Relaxed structures: ZrMnPt2

The outermost plane of Mn on both faces of a (100) film of ZrMnPt2 was replaced by Ti, Fe or Co. The film has 16 atoms in its cell. They relaxed, at the in-plane lattice that an earlier step gave it.

A (100) film of ZrMnPt2, about 8 Å thick, spin-polarized, relaxed in PBEsol:
16
Lattice="8.2456 0 0 0 3.9117 0 0 0 18.8674" pbc="T T F"
Zr 4.288 1.956 6.534
Mn 1.96 0 6.572
Pt 8.212 1.956 6.573
Pt 6.191 0 6.667
Pt 4.099 0 8.404
Zr 8.229 0 8.449
Pt 2.096 1.956 8.419
Mn 6.153 1.956 8.525
Mn 2.03 0 10.343
Pt 6.219 0 10.448
Zr 4.107 1.956 10.418
Pt 8.222 1.956 10.464
Pt 2.069 1.956 12.2
Zr 0.165 0 12.333
Pt 4.089 0 12.294
Mn 6.083 1.956 12.296

A (100) film of ZrMnPt2, about 8 Å thick, spin-polarized, relaxed in r2SCAN:
16
Lattice="8.2456 0 0 0 3.9117 0 0 0 18.8674" pbc="T T F"
Mn 1.919 0 6.323
Zr 4.279 1.956 6.46
Pt 8.19 1.956 6.499
Pt 6.166 0 6.606
Zr 0.009 0 8.391
Pt 4.134 0 8.428
Pt 2.107 1.956 8.354
Mn 6.178 1.956 8.554
Mn 2.056 0 10.313
Pt 0.011 1.956 10.44
Pt 6.23 0 10.513
Zr 4.132 1.956 10.476
Pt 2.043 1.956 12.262
Zr 0.156 0 12.407
Pt 4.067 0 12.368
Mn 6.042 1.956 12.545

A (100) film of ZrMnPt2, about 8 Å thick, with Ti for the outermost Mn, spin-polarized, relaxed in PBEsol (doubtful):
16
Lattice="8.2456 0 0 0 3.9117 0 0 0 18.7983" pbc="T T F"
Zr 4.429 1.956 6.414
Ti 1.821 0 6.496
Pt 8.234 1.956 6.566
Pt 6.26 0 6.681
Pt 4.047 0 8.251
Pt 2.103 1.956 8.27
Zr 8.2 0 8.535
Mn 6.134 1.956 8.532
Mn 2.011 0 10.267
Zr 4.077 1.956 10.263
Pt 6.226 0 10.529
Pt 8.17 1.956 10.547
Pt 2.137 1.956 12.117
Pt 4.111 0 12.232
Ti 5.944 1.956 12.302
Zr 0.306 0 12.384

A (100) film of ZrMnPt2, about 8 Å thick, with Ti for the outermost Mn, spin-polarized, relaxed in r2SCAN (doubtful):
16
Lattice="8.2456 0 0 0 3.9117 0 0 0 18.7983" pbc="T T F"
Zr 4.378 1.956 6.348
Ti 1.846 0 6.467
Pt 0.01 1.956 6.478
Pt 6.243 0 6.572
Pt 4.084 0 8.259
Pt 2.099 1.956 8.285
Zr 8.188 0 8.457
Mn 6.135 1.956 8.508
Mn 2.012 0 10.291
Zr 4.065 1.956 10.341
Pt 6.222 0 10.513
Pt 8.207 1.956 10.539
Pt 2.12 1.956 12.227
Pt 4.132 0 12.32
Ti 5.969 1.956 12.331
Zr 0.255 0 12.45

A (100) film of ZrMnPt2, about 8 Å thick, with Fe for the outermost Mn, spin-polarized, relaxed in PBEsol:
16
Lattice="8.2456 0 0 0 3.9117 0 0 0 18.7983" pbc="T T F"
Pt 0.039 1.956 6.533
Zr 4.116 1.956 6.498
Pt 6.194 0 6.601
Fe 2.019 0 6.7
Zr 0.019 0 8.381
Pt 4.105 0 8.37
Mn 6.144 1.956 8.388
Pt 2.101 1.956 8.489
Pt 6.224 0 10.31
Mn 2.021 0 10.41
Zr 4.142 1.956 10.417
Pt 8.228 1.956 10.428
Fe 6.142 1.956 12.098
Pt 2.071 1.956 12.197
Pt 4.161 0 12.265
Zr 8.239 0 12.3

A (100) film of ZrMnPt2, about 8 Å thick, with Fe for the outermost Mn, spin-polarized, relaxed in r2SCAN (doubtful):
16
Lattice="8.2456 0 0 0 3.9117 0 0 0 18.7983" pbc="T T F"
Zr 4.219 1.956 6.428
Fe 1.911 0 6.539
Pt 0.026 1.956 6.451
Pt 6.162 0 6.56
Zr 0.024 0 8.345
Pt 4.11 0 8.363
Pt 2.111 1.956 8.379
Mn 6.175 1.956 8.46
Mn 2.052 0 10.338
Pt 6.234 0 10.419
Pt 8.232 1.956 10.435
Zr 4.147 1.956 10.453
Pt 2.039 1.956 12.238
Pt 4.149 0 12.347
Fe 6.033 1.956 12.259
Zr 0.096 0 12.37

A (100) film of ZrMnPt2, about 8 Å thick, with Co for the outermost Mn, spin-polarized, relaxed in PBEsol:
16
Lattice="8.2456 0 0 0 3.9117 0 0 0 18.7983" pbc="T T F"
Pt 0.18 1.956 6.508
Zr 3.698 1.956 6.453
Pt 6.262 0 6.584
Co 2.115 0 6.772
Mn 6.122 1.956 8.227
Zr 0.104 0 8.344
Pt 4.121 0 8.346
Pt 2.134 1.956 8.675
Pt 6.256 0 10.123
Zr 4.227 1.956 10.454
Pt 8.244 1.956 10.452
Mn 2 0 10.572
Co 6.238 1.956 12.027
Pt 2.14 1.956 12.215
Pt 4.303 0 12.291
Zr 7.821 0 12.346
